LaFe4Ni5In2 (P4/mbm)

The starting structure is that of PrNi9In2 (P4/mbm), with the Ni on one of its sites replaced by Fe, and Pr replaced by La.

VASP relaxed the atoms and the lattice in PBE, with PBE PAW potentials (Fe_pv, Ni_pv, In_d, La), a 520 eV cutoff, Gaussian smearing of 0.1 eV and 3×3×6 k-points along the computed cell's own vectors. The spins are collinear and spin–orbit coupling is left out, so no moment has an orbital part. An atom's moment is the part within a sphere round it, so the atoms' moments needn't add up to the cell's. In a test, such moments on V to Ni lay typically 0.2 to 0.4 μB from measured ordered moments.

Computing times, on virtual CPUs of a shared server
Method | k-points | Work | Runs | Total CPU time
PBE (VASP) | 3×3×6 | 1 cell of 24 atoms, relaxed | 3 | 2.7 h
A total includes any relaxation, mostly from another method's geometry, and further runs for band edges, spin states, other properties or references, whose cells and meshes can differ.

The PBE formation energy is against the pure elements, each relaxed by the same method, and has no fitted corrections. In a test on known compounds, such values lay typically 0.05 eV per atom from measured enthalpies, and over 0.18 in one case of ten. It doesn't show whether the crystal is stable against other compounds.

The crystal is tetragonal (P4/mbm). Its 24-atom cell in extended XYZ format, in Å:
24
Lattice="8.4654 0 0 0 8.4654 0 0 0 4.8767" pbc="T T T"
Fe 2.748 6.98 3.668
Fe 5.718 1.485 3.668
Fe 1.485 2.748 3.668
Fe 6.98 5.718 3.668
Fe 5.718 1.485 1.209
Fe 2.748 6.98 1.209
Fe 6.98 5.718 1.209
Fe 1.485 2.748 1.209
Ni 0 4.233 2.438
Ni 4.233 0 2.438
Ni 4.809 6.03 2.438
Ni 3.657 2.435 2.438
Ni 7.89 1.798 2.438
Ni 0.576 6.668 2.438
Ni 6.03 3.657 2.438
Ni 2.435 4.809 2.438
Ni 1.798 0.576 2.438
Ni 6.668 7.89 2.438
In 1.047 5.28 0
In 7.419 3.186 0
In 3.186 1.047 0
In 5.28 7.419 0
La 4.233 4.233 0
La 0 0 0

Spin moments in μB, in the same order of atoms:
PBE: 2.47 2.47 2.47 2.47 2.47 2.47 2.47 2.47 0.52 0.52 0.55 0.55 0.55 0.55 0.55 0.55 0.55 0.55 −0.07 −0.07 −0.07 −0.07 −0.16 −0.16

Property | Method and value
Net spin moment of the 24-atom cell | PBE gives 23.69 μB
Formation energy | PBE gives −0.087 eV/atom
Volume | PBE gives 14.56 Å³ per atom

In PBE the state given has parallel spins, and no gap or one of under 0.1 eV. Its spins started with sizes of 3 μB on Fe and 1.5 μB on Ni. The crystal was relaxed from a start with parallel spins. No other order was tried, so the true one is left open. The relaxation kept the symmetry of the atoms and their starting spins. Any distortions of under 0.02 Å were then averaged out.